Relaxed structures: Sc3InAlN5

Hydrostatic pressure was applied to Sc3InAlN5. The atoms and the lattice relaxed at each pressure.

Sc3InAlN5 (R3m), relaxed in MS2 (VASP):
{"group": "R3m", "cell": {"a": 3.16, "c": 38.31}, "sites": [["Al", "3a", 0, 0, 0.3998], ["In", "3a", 0, 0, 0.199], ["N", "3a", 0, 0, 0.0956], ["N", "3a", 0, 0, 0.3024], ["N", "3a", 0, 0, 0.4961], ["N", "3a", 0, 0, 0.704], ["N", "3a", 0, 0, 0.9019], ["Sc", "3a", 0, 0, 0.0033], ["Sc", "3a", 0, 0, 0.6016], ["Sc", "3a", 0, 0, 0.7964]]}

Sc3InAlN5 (R3m), at 2 GPa, relaxed in r2SCAN (VASP):
{"group": "R3m", "cell": {"a": 3.153, "c": 38.246}, "sites": [["Al", "3a", 0, 0, 0.6003], ["In", "3a", 0, 0, 0.801], ["N", "3a", 0, 0, 0.0982], ["N", "3a", 0, 0, 0.2961], ["N", "3a", 0, 0, 0.5038], ["N", "3a", 0, 0, 0.6976], ["N", "3a", 0, 0, 0.9044], ["Sc", "3a", 0, 0, 0.2036], ["Sc", "3a", 0, 0, 0.3984], ["Sc", "3a", 0, 0, 0.9967]]}

Sc3InAlN5 (R3m), at 2 GPa, relaxed in PBEsol (VASP):
{"group": "R3m", "cell": {"a": 3.139, "c": 37.989}, "sites": [["Al", "3a", 0, 0, 0.3997], ["In", "3a", 0, 0, 0.1991], ["N", "3a", 0, 0, 0.0958], ["N", "3a", 0, 0, 0.3024], ["N", "3a", 0, 0, 0.496], ["N", "3a", 0, 0, 0.7037], ["N", "3a", 0, 0, 0.9021], ["Sc", "3a", 0, 0, 0.0032], ["Sc", "3a", 0, 0, 0.6016], ["Sc", "3a", 0, 0, 0.7964]]}

Sc3InAlN5 (R3m), at 4 GPa, relaxed in r2SCAN (VASP):
{"group": "R3m", "cell": {"a": 3.144, "c": 38.133}, "sites": [["Al", "3a", 0, 0, 0.3997], ["In", "3a", 0, 0, 0.199], ["N", "3a", 0, 0, 0.0956], ["N", "3a", 0, 0, 0.3024], ["N", "3a", 0, 0, 0.4962], ["N", "3a", 0, 0, 0.7039], ["N", "3a", 0, 0, 0.9018], ["Sc", "3a", 0, 0, 0.0033], ["Sc", "3a", 0, 0, 0.6016], ["Sc", "3a", 0, 0, 0.7964]]}

Sc3InAlN5 (R3m), at 4 GPa, relaxed in PBEsol (VASP):
{"group": "R3m", "cell": {"a": 3.13, "c": 37.874}, "sites": [["Al", "3a", 0, 0, 0.6003], ["In", "3a", 0, 0, 0.8009], ["N", "3a", 0, 0, 0.0979], ["N", "3a", 0, 0, 0.2963], ["N", "3a", 0, 0, 0.504], ["N", "3a", 0, 0, 0.6976], ["N", "3a", 0, 0, 0.9042], ["Sc", "3a", 0, 0, 0.2036], ["Sc", "3a", 0, 0, 0.3984], ["Sc", "3a", 0, 0, 0.9968]]}

Sc3InAlN5 (R3m), at 6 GPa, relaxed in r2SCAN (VASP):
{"group": "R3m", "cell": {"a": 3.135, "c": 38.024}, "sites": [["Al", "3a", 0, 0, 0.6003], ["In", "3a", 0, 0, 0.801], ["N", "3a", 0, 0, 0.0982], ["N", "3a", 0, 0, 0.296], ["N", "3a", 0, 0, 0.5038], ["N", "3a", 0, 0, 0.6975], ["N", "3a", 0, 0, 0.9044], ["Sc", "3a", 0, 0, 0.2037], ["Sc", "3a", 0, 0, 0.3984], ["Sc", "3a", 0, 0, 0.9967]]}

Sc3InAlN5 (R3m), at 6 GPa, relaxed in PBEsol (VASP):
{"group": "R3m", "cell": {"a": 3.121, "c": 37.763}, "sites": [["Al", "3a", 0, 0, 0.6003], ["In", "3a", 0, 0, 0.8009], ["N", "3a", 0, 0, 0.0979], ["N", "3a", 0, 0, 0.2963], ["N", "3a", 0, 0, 0.504], ["N", "3a", 0, 0, 0.6976], ["N", "3a", 0, 0, 0.9043], ["Sc", "3a", 0, 0, 0.2036], ["Sc", "3a", 0, 0, 0.3983], ["Sc", "3a", 0, 0, 0.9968]]}

Sc3InAlN5 (R3m), at 6 GPa, relaxed in MS2 (VASP):
{"group": "R3m", "cell": {"a": 3.133, "c": 37.974}, "sites": [["Al", "3a", 0, 0, 0.6002], ["In", "3a", 0, 0, 0.801], ["N", "3a", 0, 0, 0.0981], ["N", "3a", 0, 0, 0.2959], ["N", "3a", 0, 0, 0.504], ["N", "3a", 0, 0, 0.6975], ["N", "3a", 0, 0, 0.9045], ["Sc", "3a", 0, 0, 0.2037], ["Sc", "3a", 0, 0, 0.3984], ["Sc", "3a", 0, 0, 0.9966]]}
